Relaxed structures: Bi2SbTe3

One point defect at a time was put into Bi2SbTe3: Sb vacancy (6-fold site); Sb-on-Bi antisite (site 2 of 4); Sb-on-Bi antisite (site 4 of 4). The perfect cell has 36 atoms. Its lattice was held, and the atoms relaxed.

Bi2SbTe3 (P3m1), relaxed in PBE+D3(BJ) (VASP):
{"group": "P3m1", "cell": {"a": 4.385, "c": 23.653}, "sites": [["Bi", "1a", 0, 0, 0.1232], ["Bi", "1b", "1/3", "2/3", 0.294], ["Bi", "1b", "1/3", "2/3", 0.5329], ["Bi", "1c", "2/3", "1/3", 0.7102], ["Sb", "1a", 0, 0, 0.8756], ["Sb", "1c", "2/3", "1/3", 0.4645], ["Te", "1a", 0, 0, 0.3679], ["Te", "1a", 0, 0, 0.6351], ["Te", "1b", "1/3", "2/3", 0.0491], ["Te", "1b", "1/3", "2/3", 0.794], ["Te", "1c", "2/3", "1/3", 0.2082], ["Te", "1c", "2/3", "1/3", 0.9453]]}

A neutral Sb vacancy (6-fold site) in Bi2SbTe3 (P3m1), 36-atom cell, relaxed in PBE+D3(BJ) (VASP):
{"group": "P31m", "cell": {"a": 7.594, "c": 23.653}, "sites": [["Bi", "1a", 0, 0, 0.8828], ["Bi", "2b", "1/3", "2/3", 0.8809], ["Bi", "3c", 0, 0.3385, 0.2853], ["Bi", "3c", 0, 0.6662, 0.7077], ["Bi", "3c", 0, 0.6683, 0.4642], ["Sb", "2b", "1/3", "2/3", 0.1195], ["Sb", "3c", 0, 0.3328, 0.5325], ["Te", "1a", 0, 0, 0.3648], ["Te", "1a", 0, 0, 0.6316], ["Te", "2b", "1/3", "2/3", 0.3648], ["Te", "2b", "1/3", "2/3", 0.6318], ["Te", "3c", 0, 0.3326, 0.0571], ["Te", "3c", 0, 0.3352, 0.7922], ["Te", "3c", 0, 0.6662, 0.9553], ["Te", "3c", 0, 0.6688, 0.2064]]}

A neutral Sb-on-Bi antisite (site 2 of 4) in Bi2SbTe3 (P3m1), 36-atom cell, relaxed in PBE+D3(BJ) (VASP):
{"group": "P31m", "cell": {"a": 7.594, "c": 23.653}, "sites": [["Bi", "1a", 0, 0, 0.4687], ["Bi", "2b", "1/3", "2/3", 0.4675], ["Bi", "2b", "1/3", "2/3", 0.7065], ["Bi", "3c", 0, 0.3353, 0.8755], ["Bi", "3c", 0, 0.6666, 0.2902], ["Sb", "1a", 0, 0, 0.7052], ["Sb", "3c", 0, 0.3334, 0.1243], ["Sb", "3c", 0, 0.6646, 0.5364], ["Te", "1a", 0, 0, 0.2062], ["Te", "1a", 0, 0, 0.9494], ["Te", "2b", "1/3", "2/3", 0.2061], ["Te", "2b", "1/3", "2/3", 0.9501], ["Te", "3c", 0, 0.3267, 0.6333], ["Te", "3c", 0, 0.3331, 0.3654], ["Te", "3c", 0, 0.6668, 0.0544], ["Te", "3c", 0, 0.6702, 0.7905]]}

A neutral Sb-on-Bi antisite (site 4 of 4) in Bi2SbTe3 (P3m1), 36-atom cell, relaxed in PBE+D3(BJ) (VASP):
{"group": "P31m", "cell": {"a": 7.594, "c": 23.653}, "sites": [["Bi", "1a", 0, 0, 0.7053], ["Bi", "2b", "1/3", "2/3", 0.4661], ["Bi", "2b", "1/3", "2/3", 0.7055], ["Bi", "3c", 0, 0.3333, 0.8765], ["Bi", "3c", 0, 0.6651, 0.291], ["Sb", "1a", 0, 0, 0.4685], ["Sb", "3c", 0, 0.3327, 0.1252], ["Sb", "3c", 0, 0.6726, 0.5339], ["Te", "1a", 0, 0, 0.2066], ["Te", "1a", 0, 0, 0.9505], ["Te", "2b", "1/3", "2/3", 0.2067], ["Te", "2b", "1/3", "2/3", 0.9506], ["Te", "3c", 0, 0.332, 0.366], ["Te", "3c", 0, 0.3341, 0.6314], ["Te", "3c", 0, 0.6667, 0.0553], ["Te", "3c", 0, 0.6669, 0.7912]]}
